Computed properties of Zr4Ni4LiAg (P4/mbm)

Zr4Ni4LiAg was built from Zr2Ni2Ag (P4/mbm) by replacing 50% of the Ag by Li in an ordered pattern, then rearranging the Li and Ag atoms into a pattern of space group P4/mbm.

Method
We optimised the atoms and lattice with plane-wave r2SCAN in VASP, keeping the symmetry. For comparison we relaxed it with PBEsol (VASP), the machine-learned potential PET-OMat-S and SOGGA (VASP).

Computing times, on virtual CPUs of a shared Intel Xeon server
Method | k-points | One run
r2SCAN (VASP) | 5×4×4 | not given
r2SCAN (GPAW) | 5×4×4 | 34 min on 8 CPUs
PBEsol (VASP) | 5×4×4 | not given
SOGGA (VASP) | 5×4×4 | not given
PET-OMat-S | n/a | under 1 s on 1 CPU
One run is the wall time to compute the 20-atom cell from scratch, at fixed geometry with those k-points, plus any analysis of its bands, orbitals and charges, which differs between methods.

The properties listed below are for a state with no moment on Ni. SOGGA is a GGA for solids, which keeps the gradient expansion to second order. The density of states is a broadened average over interpolated bands, and can be 20% or more from the value at the Fermi level itself. The k-mesh alone can make changes of about 3% in the density of states, so its trend here is hardly resolved.

Structure
data_Zr4Ni4LiAg
_symmetry_space_group_name_H-M 'P4/mbm'
_symmetry_Int_Tables_number 127
_cell_length_a 7.181
_cell_length_b 7.181
_cell_length_c 6.412
_cell_angle_alpha 90
_cell_angle_beta 90
_cell_angle_gamma 90
loop_
_atom_site_label
_atom_site_fract_x
_atom_site_fract_y
_atom_site_fract_z
Ni1 0.1285 0.3715 0
Ni2 0.1272 0.3728 0.5
Zr1 0.333 0.167 0.2482
Li1 0 0 0
Ag1 0 0 0.5

Stability
At 0 K, PET-OMat-S finds a vibration that is very soft or unstable. In r2SCAN another ordering, of space group P4/m, lies 5 meV/atom lower.

Properties
Method | Formation energy (eV/atom) | Volume per atom (Å³) | Bulk modulus (GPa) | Density of states within 0.4 eV of E_F (states/eV per atom)
r2SCAN | −0.317 | 16.53 | n/a | 0.73
PBEsol | −0.333 | 16.11 | n/a | 0.81
PET-OMat-S | −0.342 | 16.70 | 114 | n/a
SOGGA | −0.308 | 16.00 | n/a | 0.81

It has no band gap in r2SCAN, and the states at the Fermi level are mainly Zr d and Ni d.